Orthorhombic FeZn3C4 from first principles

The starting structure is that of Sc3FeC4 (Immm), with Sc replaced by Zn.

Structure relaxed by PBEsol in the program VASP. Relaxed separately: the machine-learned potential SevenNet-0 and LAK (VASP).

Computing times, on virtual CPUs of a shared server
Method | k-points | Work | Runs | Total CPU time
PBEsol (VASP) | 12×12×12 | 4 cells of 8 atoms, relaxed | 22 | 97 min
LAK (VASP) | 12×12×12 | 2 cells of 8 atoms, relaxed | 8 | 8 h
SevenNet-0 | n/a | 4 cells of 8 atoms, relaxed, some with phonons | 49 | under 20 s
This crystal was computed as one of a series. A total includes any relaxation, mostly from another method's geometry, and further runs for band edges, spin states, other properties or references, whose cells and meshes can differ.

A machine-learned potential finds that this structure, once disturbed, distorts and gains at least 62 meV per atom. The properties listed below are for a state with no moment on Fe. The formation energy's elemental references include diamond-cubic C. The density of states is a broadened average over interpolated bands, and can be 20% or more from the value at the Fermi level itself. The k-mesh alone can make changes of about 3% in the density of states, so its trend here is hardly resolved.

The crystal is orthorhombic (Immm). Its primitive cell in JSON:
{"lattice_angstrom": [[-3.4876, 0.0, 0.0], [0.0, 4.2903, 0.0], [1.7438, -2.1452, -5.2406]], "species": ["C", "C", "C", "C", "Fe", "Zn", "Zn", "Zn"], "fractional": [[0.6271, 0.4684, 0.2543], [0.3729, 0.5316, 0.7457], [0.3729, 0.2141, 0.7457], [0.6271, 0.7859, 0.2543], [0.5, 0.0, 0.0], [0.0, 0.5, 0.0], [0.8248, 0.8248, 0.6496], [0.1752, 0.1752, 0.3504]]}

Formation energy (eV/atom): PBEsol gives 0.757, SevenNet-0 gives 0.623
Volume per atom (Å³): PBEsol gives 9.80, SevenNet-0 gives 10.04, LAK gives 10.29
Density of states at E_F (states/eV per atom): PBEsol gives 0.29, LAK gives 0.32

It has no band gap in PBEsol.

At 0 K, SevenNet-0 finds it unstable against strain. In PBEsol it is unstable against its elements.